Relaxed structures: TaNbRu2

Hydrostatic pressure was applied to TaNbRu2. The atoms and the lattice relaxed at each pressure.

TaNbRu2 (P4mm), unstable to distortion according to a learned potential, relaxed in PBEsol:
{"group": "P4mm", "cell": {"a": 3.03, "c": 27.142}, "sites": [["Nb", "1b", 0.5, 0.5, 0.1872], ["Nb", "1b", 0.5, 0.5, 0.4379], ["Nb", "1b", 0.5, 0.5, 0.6876], ["Nb", "1b", 0.5, 0.5, 0.8128], ["Ru", "1a", 0, 0, 0.1187], ["Ru", "1a", 0, 0, 0.2546], ["Ru", "1a", 0, 0, 0.3704], ["Ru", "1a", 0, 0, 0.5062], ["Ru", "1a", 0, 0, 0.6224], ["Ru", "1a", 0, 0, 0.7462], ["Ru", "1a", 0, 0, 0.8807], ["Ru", "1a", 0, 0, 0], ["Ta", "1b", 0.5, 0.5, 0.062], ["Ta", "1b", 0.5, 0.5, 0.3125], ["Ta", "1b", 0.5, 0.5, 0.563], ["Ta", "1b", 0.5, 0.5, 0.9377]]}

TaNbRu2 (P4mm), at 2 GPa, relaxed in PBEsol:
{"group": "P4mm", "cell": {"a": 3.022, "c": 27.068}, "sites": [["Nb", "1b", 0.5, 0.5, 0.1872], ["Nb", "1b", 0.5, 0.5, 0.4378], ["Nb", "1b", 0.5, 0.5, 0.6876], ["Nb", "1b", 0.5, 0.5, 0.8128], ["Ru", "1a", 0, 0, 0], ["Ru", "1a", 0, 0, 0.1189], ["Ru", "1a", 0, 0, 0.2545], ["Ru", "1a", 0, 0, 0.3705], ["Ru", "1a", 0, 0, 0.5059], ["Ru", "1a", 0, 0, 0.6224], ["Ru", "1a", 0, 0, 0.7466], ["Ru", "1a", 0, 0, 0.8803], ["Ta", "1b", 0.5, 0.5, 0.062], ["Ta", "1b", 0.5, 0.5, 0.3125], ["Ta", "1b", 0.5, 0.5, 0.563], ["Ta", "1b", 0.5, 0.5, 0.9377]]}

TaNbRu2 (P4mm), at 2 GPa, relaxed in r2SCAN:
{"group": "P4mm", "cell": {"a": 3.043, "c": 27.203}, "sites": [["Nb", "1b", 0.5, 0.5, 0.1871], ["Nb", "1b", 0.5, 0.5, 0.438], ["Nb", "1b", 0.5, 0.5, 0.6874], ["Nb", "1b", 0.5, 0.5, 0.8128], ["Ru", "1a", 0, 0, 0.1175], ["Ru", "1a", 0, 0, 0.2552], ["Ru", "1a", 0, 0, 0.3699], ["Ru", "1a", 0, 0, 0.5072], ["Ru", "1a", 0, 0, 0.6228], ["Ru", "1a", 0, 0, 0.7442], ["Ru", "1a", 0, 0, 0.8824], ["Ru", "1a", 0, 0, 0], ["Ta", "1b", 0.5, 0.5, 0.0619], ["Ta", "1b", 0.5, 0.5, 0.3126], ["Ta", "1b", 0.5, 0.5, 0.5632], ["Ta", "1b", 0.5, 0.5, 0.938]]}

TaNbRu2 (P4mm), at 4 GPa, relaxed in PBEsol:
{"group": "P4mm", "cell": {"a": 3.014, "c": 26.997}, "sites": [["Nb", "1b", 0.5, 0.5, 0.1872], ["Nb", "1b", 0.5, 0.5, 0.4378], ["Nb", "1b", 0.5, 0.5, 0.6877], ["Nb", "1b", 0.5, 0.5, 0.8128], ["Ru", "1a", 0, 0, 0.0001], ["Ru", "1a", 0, 0, 0.1192], ["Ru", "1a", 0, 0, 0.2543], ["Ru", "1a", 0, 0, 0.3707], ["Ru", "1a", 0, 0, 0.5057], ["Ru", "1a", 0, 0, 0.6224], ["Ru", "1a", 0, 0, 0.747], ["Ru", "1a", 0, 0, 0.88], ["Ta", "1b", 0.5, 0.5, 0.062], ["Ta", "1b", 0.5, 0.5, 0.3125], ["Ta", "1b", 0.5, 0.5, 0.563], ["Ta", "1b", 0.5, 0.5, 0.9376]]}

TaNbRu2 (P4mm), at 4 GPa, relaxed in r2SCAN:
{"group": "P4mm", "cell": {"a": 3.036, "c": 27.132}, "sites": [["Nb", "1b", 0.5, 0.5, 0.1871], ["Nb", "1b", 0.5, 0.5, 0.438], ["Nb", "1b", 0.5, 0.5, 0.6875], ["Nb", "1b", 0.5, 0.5, 0.8128], ["Ru", "1a", 0, 0, 0.1177], ["Ru", "1a", 0, 0, 0.255], ["Ru", "1a", 0, 0, 0.3701], ["Ru", "1a", 0, 0, 0.507], ["Ru", "1a", 0, 0, 0.6227], ["Ru", "1a", 0, 0, 0.7447], ["Ru", "1a", 0, 0, 0.882], ["Ru", "1a", 0, 0, 0], ["Ta", "1b", 0.5, 0.5, 0.0619], ["Ta", "1b", 0.5, 0.5, 0.3126], ["Ta", "1b", 0.5, 0.5, 0.5631], ["Ta", "1b", 0.5, 0.5, 0.9379]]}

TaNbRu2 (P4mm), at 8 GPa, relaxed in PBEsol:
{"group": "P4mm", "cell": {"a": 2.999, "c": 26.863}, "sites": [["Nb", "1b", 0.5, 0.5, 0.1872], ["Nb", "1b", 0.5, 0.5, 0.4378], ["Nb", "1b", 0.5, 0.5, 0.6876], ["Nb", "1b", 0.5, 0.5, 0.8127], ["Ru", "1a", 0, 0, 0.0002], ["Ru", "1a", 0, 0, 0.1196], ["Ru", "1a", 0, 0, 0.2541], ["Ru", "1a", 0, 0, 0.3709], ["Ru", "1a", 0, 0, 0.5051], ["Ru", "1a", 0, 0, 0.6223], ["Ru", "1a", 0, 0, 0.7484], ["Ru", "1a", 0, 0, 0.8791], ["Ta", "1b", 0.5, 0.5, 0.062], ["Ta", "1b", 0.5, 0.5, 0.3125], ["Ta", "1b", 0.5, 0.5, 0.563], ["Ta", "1b", 0.5, 0.5, 0.9374]]}

TaNbRu2 (P4mm), at 8 GPa, relaxed in r2SCAN:
{"group": "P4mm", "cell": {"a": 3.021, "c": 26.988}, "sites": [["Nb", "1b", 0.5, 0.5, 0.1871], ["Nb", "1b", 0.5, 0.5, 0.4379], ["Nb", "1b", 0.5, 0.5, 0.6876], ["Nb", "1b", 0.5, 0.5, 0.8128], ["Ru", "1a", 0, 0, 0.1182], ["Ru", "1a", 0, 0, 0.2548], ["Ru", "1a", 0, 0, 0.3703], ["Ru", "1a", 0, 0, 0.5065], ["Ru", "1a", 0, 0, 0.6226], ["Ru", "1a", 0, 0, 0.7456], ["Ru", "1a", 0, 0, 0.8813], ["Ru", "1a", 0, 0, 0], ["Ta", "1b", 0.5, 0.5, 0.0619], ["Ta", "1b", 0.5, 0.5, 0.3125], ["Ta", "1b", 0.5, 0.5, 0.5631], ["Ta", "1b", 0.5, 0.5, 0.9378]]}
